Cu4GeTe5 (R-3m)

This crystal was built from Sn4GeTe5 (R-3m) by replacing Sn by Cu.

r2SCAN: meta-GGA DFT, gave the structure
PBEsol: plane-wave DFT, relaxed for itself
PET-OMat-S: machine-learned potential, relaxed for itself

Computing times, on virtual CPUs of a shared AMD EPYC server
Method | k-points | One run
r2SCAN | 8×8×8 | 1.8 min on 1 CPU
PBEsol | 8×8×8 | 65 s on 1 CPU
r2SCAN+rVV10 | 8×8×8 | 3.1 min on 4 CPUs
HSE06 | 5×5×5 | 1.9 min on 6 CPUs
PET-OMat-S | n/a | under 1 s on 1 CPU
One run is the wall time to compute the 10-atom cell from scratch, at fixed geometry with those k-points, plus any analysis of its bands, orbitals and charges, which differs between methods.

A machine-learned potential finds that this structure, once disturbed, distorts and gains at least 19 meV per atom. The density of states is a broadened average over interpolated bands, and can be 20% or more from the value at the Fermi level itself.

The crystal is trigonal (R-3m). Its primitive cell in extended XYZ format, in Å:
10
Lattice="1.9737 3.4185 0 -1.9737 3.4185 0 0 -2.279 15.8677" pbc="T T T"
Ge 0 0 0
Cu 0 0 9.482
Cu 0 4.558 6.386
Cu 0 2.279 3.293
Cu 0 2.279 12.575
Te 0 2.279 7.934
Te 0 0 4.882
Te 0 4.558 10.986
Te 0 0 14.084
Te 0 4.558 1.783

At 0 K, PBEsol finds no imaginary vibration at the zone centre, though PET-OMat-S finds it unstable, with imaginary vibration at the zone centre (down to 38i cm⁻¹). In r2SCAN it is unstable against its elements.

Formation energy (eV/atom): r2SCAN gives 0.032, PBEsol gives 0.013, PET-OMat-S gives 0.011
Volume per atom (Å³): r2SCAN gives 21.41, PBEsol gives 20.61, PET-OMat-S gives 21.62
Bulk modulus (GPa): r2SCAN gives 73, PBEsol gives 80, PET-OMat-S gives 66
Density of states at E_F (states/eV per atom): r2SCAN gives 0.54, PBEsol gives 0.52
Shear modulus (GPa): r2SCAN gives 31, PBEsol gives 30, PET-OMat-S gives 24
Debye temperature from elasticity (K): r2SCAN gives 245, PBEsol gives 241, PET-OMat-S gives 215

It has no band gap in r2SCAN. With 11×11×11 k-points in place of 8×8×8, r2SCAN gives a density of states at E_F of 0.44 states/eV per atom.